Relaxed structures: TaMo4S10

One point defect at a time was put into TaMo4S10: S vacancy (site 5 of 10); S vacancy (site 6 of 10); S vacancy (site 7 of 10). The perfect cell has 30 atoms. Its lattice was held, and the atoms relaxed.

A neutral S vacancy (site 5 of 10) in TaMo4S10 (Cm), 30-atom cell, relaxed in r2SCAN+D3(BJ):
29
Lattice="-6.1134 -1.6066 -0.0727 0 -6.4264 0 1.9594 1.6066 13.7681" pbc="T T T"
S -4.325 -4.821 1.541
S -4.32 -1.606 1.539
S -1.259 -6.427 2
S -1.251 -3.213 2.008
Mo 0.382 -4.829 2.712
Mo 0.383 -1.598 2.711
S -3.969 -6.414 4.327
S -3.969 -3.226 4.326
S -0.956 -4.819 4.747
S -0.956 -1.608 4.745
Ta 0.664 -3.212 5.477
Ta 0.726 0 5.554
S -3.563 -1.607 7.108
S -0.405 -3.212 7.601
S -0.513 0.003 7.656
Mo 1.155 -4.827 8.325
Mo 1.155 -1.598 8.321
S -3.143 -6.398 9.781
S -3.137 -3.244 9.773
S -0.07 -4.836 10.344
S -0.072 -1.59 10.342
Mo -4.531 -4.819 10.932
Mo -4.5 -1.608 10.946
S -2.74 -4.819 12.544
S -2.726 -1.608 12.555
S 0.335 -3.212 13.058
S 0.34 -0.001 13.053
Mo -4.127 -3.212 13.678
Mo -4.127 -0.001 13.676

A neutral S vacancy (site 5 of 10) in TaMo4S10 (Cm), 30-atom cell, relaxed in rVV10:
29
Lattice="-6.1577 -1.6294 -0.08 0 -6.5174 0 1.9876 1.6294 13.9692" pbc="T T T"
S -4.337 -4.889 1.559
S -4.333 -1.628 1.558
S -1.27 -6.518 2.031
S -1.263 -3.258 2.038
Mo -5.764 -6.525 2.675
Mo -5.763 -3.25 2.673
S -3.979 -6.502 4.394
S -3.979 -3.274 4.392
S -0.965 -4.884 4.819
S -0.964 -1.633 4.816
Ta 0.677 -3.257 5.573
Ta 0.734 0 5.632
S -3.576 -1.63 7.205
S -0.437 -3.259 7.715
S -0.525 0.003 7.761
Mo 1.163 -4.889 8.439
Mo 1.164 -1.628 8.435
S -3.149 -6.486 9.908
S -3.143 -3.293 9.9
S -0.072 -4.903 10.494
S -0.074 -1.614 10.492
Mo -4.554 -4.887 11.084
Mo -4.522 -1.631 11.096
S -2.733 -4.887 12.717
S -2.718 -1.631 12.726
S 0.349 -0.001 13.245
S 0.344 -3.258 13.251
Mo -4.137 -3.258 13.872
Mo -4.137 -0.001 13.87

A neutral S vacancy (site 6 of 10) in TaMo4S10 (Cm), 30-atom cell, relaxed in r2SCAN+D3(BJ):
29
Lattice="-6.1134 -1.6066 -0.0727 0 -6.4264 0 1.9594 1.6066 13.7681" pbc="T T T"
S -4.368 -4.82 1.501
S -4.372 -1.607 1.51
S -1.284 -6.427 2.048
S -1.289 -3.212 2.05
Mo 0.37 -4.812 2.715
Mo 0.37 -1.614 2.716
S -3.884 -6.432 4.216
S -3.884 -3.208 4.218
S -0.839 -4.832 4.835
S -0.838 -1.593 4.84
Ta -5.23 -1.605 5.389
Ta -5.262 -4.82 5.466
S -3.475 -4.822 7.136
S -3.584 -1.609 7.11
S -0.434 -3.208 7.608
Mo -4.897 -6.422 8.235
Mo -4.894 -3.219 8.239
S -3.164 -6.411 9.846
S -3.16 -3.23 9.847
S -0.11 -4.851 10.274
S -0.111 -1.576 10.275
Mo 1.513 -3.213 11.029
Mo 1.54 0 11.007
S -2.814 -4.82 12.558
S -2.807 -1.607 12.562
S 0.254 -3.214 13.066
S 0.264 0.001 13.054
Mo 1.911 -4.819 13.758
Mo 1.909 -1.608 13.758

A neutral S vacancy (site 6 of 10) in TaMo4S10 (Cm), 30-atom cell, relaxed in rVV10:
29
Lattice="-6.1577 -1.6294 -0.08 0 -6.5174 0 1.9876 1.6294 13.9692" pbc="T T T"
S -4.392 -4.888 1.519
S -4.396 -1.629 1.527
S -1.307 -6.518 2.081
S -1.312 -3.258 2.084
Mo 0.371 -4.881 2.758
Mo 0.371 -1.636 2.76
S -3.899 -6.526 4.273
S -3.899 -3.251 4.275
S -0.85 -4.903 4.916
S -0.849 -1.613 4.92
Ta -5.292 -4.889 5.536
Ta -5.26 -1.627 5.476
S -3.477 -4.89 7.227
S -3.569 -1.633 7.204
S -0.436 -3.253 7.717
Mo -4.917 -6.52 8.341
Mo -4.915 -3.258 8.346
S -3.164 -6.503 9.984
S -3.162 -3.275 9.985
S -0.111 -4.922 10.413
S -0.113 -1.596 10.415
Mo 1.533 -3.259 11.187
Mo 1.561 0 11.166
S -2.815 -4.888 12.737
S -2.808 -1.63 12.742
S 0.263 0.001 13.242
S 0.252 -3.26 13.253
Mo 1.933 -4.887 13.96
Mo 1.931 -1.631 13.96

A neutral S vacancy (site 7 of 10) in TaMo4S10 (Cm), 30-atom cell, relaxed in r2SCAN+D3(BJ):
29
Lattice="-6.1134 -1.6066 -0.0727 0 -6.4264 0 1.9594 1.6066 13.7681" pbc="T T T"
S -4.334 -4.819 1.48
S -4.323 -1.609 1.484
S -1.244 -6.429 2.011
S -1.249 -3.212 2.019
Mo -5.708 -6.428 2.617
Mo -5.706 -3.212 2.622
S -3.881 -6.425 4.242
S -3.915 -3.213 4.269
S -0.883 -4.819 4.762
S -0.841 -1.607 4.778
Ta -5.297 -4.861 5.431
Ta -5.297 -1.563 5.428
S -3.537 -4.782 7.192
S -3.542 -1.642 7.189
S -0.464 -3.175 7.62
S -0.466 -0.037 7.614
Mo 1.16 -4.819 8.329
Mo 1.188 -1.605 8.404
S -3.199 -6.429 9.843
S -0.129 -4.815 10.369
S -0.128 -1.611 10.364
Mo 1.512 -3.193 11.019
Mo 1.506 -0.021 11.017
S -2.791 -4.786 12.488
S -2.794 -1.643 12.484
S 0.278 -3.227 13.052
S 0.275 0.013 13.053
Mo -4.153 -6.426 13.652
Mo 1.936 -1.608 13.719

A neutral S vacancy (site 7 of 10) in TaMo4S10 (Cm), 30-atom cell, relaxed in rVV10:
29
Lattice="-6.1577 -1.6294 -0.08 0 -6.5174 0 1.9876 1.6294 13.9692" pbc="T T T"
S -4.349 -4.887 1.496
S -4.338 -1.631 1.5
S -1.258 -6.519 2.042
S -1.263 -3.257 2.049
Mo -5.742 -6.519 2.652
Mo -5.74 -3.257 2.656
S -3.892 -6.516 4.304
S -3.924 -3.259 4.327
S -0.892 -4.887 4.833
S -0.853 -1.63 4.847
Ta -5.329 -4.926 5.505
Ta -5.329 -1.59 5.501
S -3.546 -4.85 7.292
S -3.55 -1.666 7.289
S -0.477 -3.225 7.727
S -0.478 -0.033 7.721
Mo 1.175 -4.888 8.452
Mo 1.197 -1.628 8.519
S -3.202 -6.52 9.981
S -0.134 -4.883 10.519
S -0.131 -1.633 10.512
Mo 1.533 -3.237 11.18
Mo 1.527 -0.022 11.178
S -2.786 -4.852 12.66
S -2.79 -1.667 12.657
S 0.284 -3.273 13.245
S 0.281 0.013 13.246
Mo -4.166 -6.517 13.847
Mo 1.967 -1.631 13.92
